Relaxed structures: GaAlN2

One point defect at a time was put into GaAlN2: Al vacancy (site 3 of 3); Ga vacancy (site 3 of 3); Ga interstitial. The perfect cell has 48 atoms. Its lattice was held, and the atoms relaxed.

A neutral Al vacancy (site 3 of 3) in GaAlN2 (P3m1), 48-atom cell, spin-polarized, relaxed in PBE (VASP):
{"group": "P3m1", "cell": {"a": 6.344, "c": 15.418}, "sites": [["Al", "1a", 0, 0, 0.3298], ["Al", "1c", "2/3", "1/3", 0.8353], ["Al", "3d", 0.0002, 0.5001, 0.3322], ["Al", "3d", 0.1677, 0.3354, 0.8356], ["Al", "3d", 0.5025, 0.0049, 0.0004], ["Ga", "1a", 0, 0, 0.6708], ["Ga", "1c", "2/3", "1/3", 0.1678], ["Ga", "1c", "2/3", "1/3", 0.4982], ["Ga", "3d", 0.1661, 0.3322, 0.4986], ["Ga", "3d", 0.168, 0.336, 0.1651], ["Ga", "3d", 0.5003, 0.0007, 0.6691], ["N", "1a", 0, 0, 0.1384], ["N", "1a", 0, 0, 0.4543], ["N", "1a", 0, 0, 0.8], ["N", "1c", "2/3", "1/3", 0.2957], ["N", "1c", "2/3", "1/3", 0.6255], ["N", "1c", "2/3", "1/3", 0.9602], ["N", "3d", 0.0003, 0.5002, 0.4557], ["N", "3d", 0.1663, 0.3325, 0.6265], ["N", "3d", 0.1677, 0.3353, 0.2956], ["N", "3d", 0.1868, 0.3736, 0.9566], ["N", "3d", 0.5009, 0.0018, 0.7963], ["N", "3d", 0.501, 0.002, 0.1237]]}

A neutral Ga interstitial in GaAlN2 (P3m1), 48-atom cell, relaxed in PBE (VASP):
49
Lattice="6.3444 0 0 -3.1722 5.4944 0 0 0 15.418" pbc="T T T"
Al 4.741 0.888 0.065
Al 3.14 3.662 0.065
Al -0.052 3.633 0.164
N 1.56 0.901 1.851
N 4.738 0.906 1.932
N 3.154 3.651 1.932
N -0.038 3.641 2.008
Ga 3.132 0.008 2.532
Ga 1.573 2.709 2.532
Ga 3.166 5.491 2.532
Ga 4.714 2.722 2.568
N 3.15 0.004 4.487
N 1.578 2.727 4.487
N 4.728 2.73 4.495
N 3.16 5.488 4.491
Al 1.569 0.906 5.039
Al 4.743 0.908 5.013
Al -0.022 3.651 4.956
Al 3.158 3.653 5.013
N -0.028 3.647 6.814
N 1.572 0.908 6.935
N 4.752 0.922 6.894
N 3.174 3.654 6.894
Ga -1.574 2.754 7.519
Ga 1.551 2.786 7.462
Ga 0.016 5.445 7.462
Ga 3.137 5.474 7.508
N 1.518 2.831 9.383
N 0.039 5.394 9.383
N -1.544 2.772 9.492
N 3.12 5.465 9.514
Ga 1.57 0.906 9.806
Ga 4.728 0.917 10.086
Ga 3.158 3.636 10.086
Ga -0.002 3.662 10.231
Ga 2.836 1.637 11.549
N -0.061 3.628 12.332
N 4.676 0.862 12.458
N 3.085 3.619 12.458
N 1.592 0.919 12.973
Al 4.748 2.741 13.014
Al 3.12 5.464 13.024
Al 1.437 2.83 13.181
Al -0.003 5.324 13.181
N 4.735 2.734 14.898
N 3.106 5.456 14.919
N 1.524 2.798 15.013
N 0.013 5.416 15.013
Al 1.552 0.896 15.333
